Relaxed structures: GaPSSe3

In GaPSSe3, every P atom was replaced by As or Sb. Each began in the structure of GaPSSe3, and the atoms and the lattice relaxed within its symmetry.

GaPSSe3 (P1), relaxed in LDA (GPAW):
6
Lattice="-5.4869 0.0127 0.0065 -0.0173 5.5453 -0.0013 2.6669 -2.7807 -4.6103" pbc="T T T"
Se -1.19 -1.369 -3.507
S 1.166 1.437 -3.423
P 0.007 2.737 -2.338
Se -1.445 1.572 -1.142
Se -4.085 3.999 -1.148
Ga -0.011 0.002 -0.003

GaPSSe3 (P1), relaxed in vdW-DF-cx (SIESTA):
6
Lattice="-5.6237 0.0184 0.0048 -0.0231 5.6857 -0.0063 2.7346 -2.8499 -4.6921" pbc="T T T"
Ga 2.694 2.832 -4.696
Se -1.235 -1.413 -3.557
S 1.197 1.486 -3.482
P 0.011 2.809 -2.386
Se -1.465 1.6 -1.174
Se -4.198 4.126 -1.186

GaSbSSe3 (P1), relaxed in PBEsol (our DFT code):
6
Lattice="-5.5906 -0.0239 -0.0267 0.0201 5.6578 0.0132 2.6725 -2.8294 -5.1452" pbc="T T T"
Ga 2.657 2.823 -5.125
Se -1.377 -1.356 -4.082
S 1.433 1.368 -3.869
Sb -0.008 2.766 -2.585
Se -4.086 4.255 -1.282
Se -1.597 1.457 -1.124

GaAsSSe3 (P1), held on the lattice of GaPSSe3, relaxed in r2SCAN (our DFT code):
6
Lattice="-5.7679 -0.0014 0.0008 -0.0031 5.8613 -0.0078 2.7913 -2.9266 -4.5822" pbc="T T T"
Ga 2.779 2.931 -4.589
Se -1.364 -1.5 -3.512
S 1.318 1.581 -3.458
As 0.008 2.909 -2.318
Se -1.457 1.565 -1.111
Se -4.327 4.303 -1.123

GaAsSSe3 (P1), held on the lattice of GaPSSe3, relaxed in PBEsol (our DFT code):
6
Lattice="-5.6336 0 -0.0001 -0.0044 5.7187 0 2.7262 -2.8622 -4.5782" pbc="T T T"
Se -1.277 -1.405 -3.578
S 1.3 1.449 -3.445
As 0.007 2.81 -2.308
Se -4.167 4.196 -1.109
Se -1.534 1.572 -1.048
Ga -0.029 0.002 -0.003

GaAsSSe3 (P1), held on the lattice of GaPSSe3, relaxed in LDA (GPAW):
6
Lattice="-5.4878 0.0129 0.0064 -0.0174 5.5463 -0.0018 2.6673 -2.7809 -4.6089" pbc="T T T"
Se -1.209 -1.295 -3.609
S 1.254 1.334 -3.478
As 0.003 2.713 -2.326
Se -4.01 4.074 -1.107
Se -1.565 1.549 -1.031
Ga -0.031 0.005 -0.008

GaAsSSe3 (P1), held on the lattice of GaPSSe3, relaxed in vdW-DF-cx (SIESTA):
6
Lattice="-5.6239 0.019 0.0055 -0.0237 5.6859 -0.0069 2.7356 -2.8497 -4.6911" pbc="T T T"
Se -1.26 -1.332 -3.665
S 1.305 1.37 -3.539
As 0.008 2.779 -2.372
Se -4.117 4.221 -1.151
Se -1.602 1.57 -1.053
Ga -0.066 5.684 -0.008
